Relaxed structures: Ta4Co3

One point defect at a time was put into Ta4Co3: Ta vacancy (15-fold site); B interstitial. The perfect cell has 28 atoms. Its lattice was held, and the atoms relaxed.

Ta4Co3 (P6/mmm), relaxed in r2SCAN+rVV10:
{"group": "P6/mmm", "cell": {"a": 4.85, "c": 4.894}, "sites": [["Co", "3g", 0, 0.5, 0.5], ["Ta", "2c", "1/3", "2/3", 0], ["Ta", "2e", 0, 0, 0.2522]]}

A neutral Ta vacancy (15-fold site) in Ta4Co3 (P6/mmm), 28-atom cell, relaxed in r2SCAN:
{"group": "Fmm2", "cell": {"a": 9.73, "b": 9.821, "c": 16.853}, "sites": [["Co", "8b", 0.25, 0.25, 0.0009], ["Co", "8c", 0, 0.2389, 0.248], ["Co", "16e", 0.1234, 0.2352, 0.1259], ["Co", "16e", 0.1252, 0.2476, 0.3751], ["Ta", "4a", 0, 0, 0.1646], ["Ta", "4a", 0, 0, 0.3333], ["Ta", "4a", 0, 0, 0.8273], ["Ta", "8c", 0, 0.1252, 0.9975], ["Ta", "8c", 0, 0.1268, 0.4985], ["Ta", "8d", 0.2396, 0, 0.5862], ["Ta", "8d", 0.2476, 0, 0.9179], ["Ta", "16e", 0.2475, 0.1263, 0.7515]]}

A neutral Ta vacancy (15-fold site) in Ta4Co3 (P6/mmm), 28-atom cell, relaxed in PBEsol:
{"group": "Fmm2", "cell": {"a": 9.674, "b": 9.794, "c": 16.756}, "sites": [["Co", "8b", 0.25, 0.25, 0.0008], ["Co", "8c", 0, 0.2386, 0.2483], ["Co", "16e", 0.1238, 0.2363, 0.1257], ["Co", "16e", 0.1252, 0.2475, 0.375], ["Ta", "4a", 0, 0, 0.1646], ["Ta", "4a", 0, 0, 0.3333], ["Ta", "4a", 0, 0, 0.8273], ["Ta", "8c", 0, 0.1252, 0.9977], ["Ta", "8c", 0, 0.1266, 0.4992], ["Ta", "8d", 0.2397, 0, 0.5862], ["Ta", "8d", 0.2474, 0, 0.9179], ["Ta", "16e", 0.2468, 0.1261, 0.7512]]}

A neutral Ta vacancy (15-fold site) in Ta4Co3 (P6/mmm), 28-atom cell, relaxed in r2SCAN+rVV10:
{"group": "Fmm2", "cell": {"a": 9.7, "b": 9.789, "c": 16.801}, "sites": [["Co", "8b", 0.25, 0.25, 0.0009], ["Co", "8c", 0, 0.2395, 0.248], ["Co", "16e", 0.1233, 0.2362, 0.1259], ["Co", "16e", 0.1252, 0.2476, 0.3751], ["Ta", "4a", 0, 0, 0.1645], ["Ta", "4a", 0, 0, 0.3333], ["Ta", "4a", 0, 0, 0.827], ["Ta", "8c", 0, 0.1251, 0.9975], ["Ta", "8c", 0, 0.1269, 0.4988], ["Ta", "8d", 0.2391, 0, 0.5864], ["Ta", "8d", 0.2476, 0, 0.9179], ["Ta", "16e", 0.2474, 0.1262, 0.7514]]}

A neutral B interstitial in Ta4Co3 (P6/mmm), 28-atom cell, relaxed in r2SCAN:
29
Lattice="-2.4325 -4.2132 -4.9103 2.4325 4.2132 -4.9103 4.865 -8.4264 0" pbc="T T T"
Ta 4.886 -8.379 -8.562
Ta 2.463 -4.23 -8.543
Co 1.256 -2.055 -7.411
Co 2.447 -8.42 -7.35
Co 1.263 -6.292 -7.287
Co 3.694 -6.314 -7.328
Co 4.884 -4.201 -7.332
Co 3.675 -2.09 -7.298
Co 2.486 0.053 -7.266
Ta 4.87 -8.372 -6.128
Ta 2.509 -4.225 -6.108
Ta -0.086 -2.86 -5.412
Ta 2.439 -9.815 -4.86
Ta 2.462 -7.015 -4.854
Ta 4.872 -5.605 -4.861
Ta 2.393 -1.43 -4.91
Ta 4.863 -2.783 -4.842
Ta 2.45 1.403 -4.815
Ta 0.065 -5.596 -4.686
Ta 0.031 -0.081 -3.663
Ta 2.417 -4.139 -3.638
B 0.571 -2.504 -3.434
Co 6.05 -6.291 -2.553
Co 3.66 -6.302 -2.464
Co 2.487 -0.023 -2.517
Co -1.146 -2.095 -2.403
Co 1.39 -2.005 -1.941
Ta 4.766 -8.39 -1.204
Ta 2.507 -4.233 -1.187

A neutral B interstitial in Ta4Co3 (P6/mmm), 28-atom cell, relaxed in PBEsol:
29
Lattice="-2.4185 -4.189 -4.897 2.4185 4.189 -4.897 4.8369 -8.3779 0" pbc="T T T"
Ta 4.861 -8.329 -8.541
Ta 2.452 -4.203 -8.521
Co 1.25 -2.044 -7.389
Co 2.433 -8.37 -7.334
Co 1.259 -6.258 -7.274
Co 3.671 -6.278 -7.307
Co 4.854 -4.177 -7.31
Co 3.653 -2.078 -7.27
Co 2.472 0.048 -7.239
Ta 4.842 -8.327 -6.11
Ta 2.486 -4.201 -6.089
Ta -0.095 -2.843 -5.395
Ta 4.843 -5.573 -4.857
Ta 2.377 -1.424 -4.894
Ta 2.426 -9.758 -4.845
Ta 2.448 -6.975 -4.844
Ta 4.836 -2.767 -4.833
Ta 2.436 1.394 -4.797
Ta 0.068 -5.557 -4.667
Ta 0.031 -0.086 -3.655
Ta 2.402 -4.11 -3.627
B 0.577 -2.489 -3.428
Co 6.015 -6.254 -2.552
Co 3.639 -6.266 -2.458
Co 2.474 -0.02 -2.52
Co -1.143 -2.082 -2.402
Co 1.381 -1.994 -1.921
Ta 4.741 -8.345 -1.2
Ta 2.49 -4.208 -1.183

A neutral B interstitial in Ta4Co3 (P6/mmm), 28-atom cell, relaxed in r2SCAN+rVV10:
29
Lattice="-2.4251 -4.2004 -4.8944 2.4251 4.2004 -4.8944 4.8502 -8.4007 0" pbc="T T T"
Ta 4.872 -8.353 -8.534
Ta 2.457 -4.217 -8.515
Co 1.253 -2.049 -7.386
Co 2.44 -8.394 -7.326
Co 1.259 -6.273 -7.265
Co 3.682 -6.294 -7.304
Co 4.869 -4.188 -7.308
Co 3.664 -2.084 -7.274
Co 2.478 0.051 -7.24
Ta 4.855 -8.349 -6.108
Ta 2.499 -4.211 -6.088
Ta -0.088 -2.852 -5.393
Ta 2.386 -1.426 -4.893
Ta 2.432 -9.785 -4.845
Ta 2.455 -6.994 -4.84
Ta 4.857 -5.588 -4.848
Ta 4.848 -2.775 -4.827
Ta 2.442 1.398 -4.799
Ta 0.066 -5.577 -4.672
Ta 0.03 -0.079 -3.651
Ta 2.411 -4.128 -3.625
B 0.571 -2.497 -3.424
Co 3.649 -6.283 -2.455
Co 6.031 -6.272 -2.545
Co 2.48 -0.023 -2.511
Co -1.144 -2.088 -2.394
Co 1.386 -1.998 -1.933
Ta 4.752 -8.365 -1.199
Ta 2.498 -4.22 -1.183
